Relaxed structures: SnS2

In SnS2, a fraction x of the Sn atoms was replaced by Si. Every composition used one cell of 12 atoms with 4 of these sites, and the atoms and the lattice relaxed.

SnS2 (Fdd2), relaxed in PBE (GPAW):
{"group": "Fdd2", "cell": {"a": 8.631, "b": 8.633, "c": 9.859}, "sites": [["S", "16b", 0.0073, 0.2574, 0.625], ["Sn", "8a", 0, 0, 0.25]]}

SnSiS4 (I-4), relaxed in PBE (GPAW):
{"group": "I-4", "cell": {"a": 5.881, "c": 9.261}, "sites": [["S", "8g", 0.2198, 0.7744, 0.1173], ["Si", "2a", 0, 0, 0], ["Sn", "2d", 0, 0.5, 0.75]]}
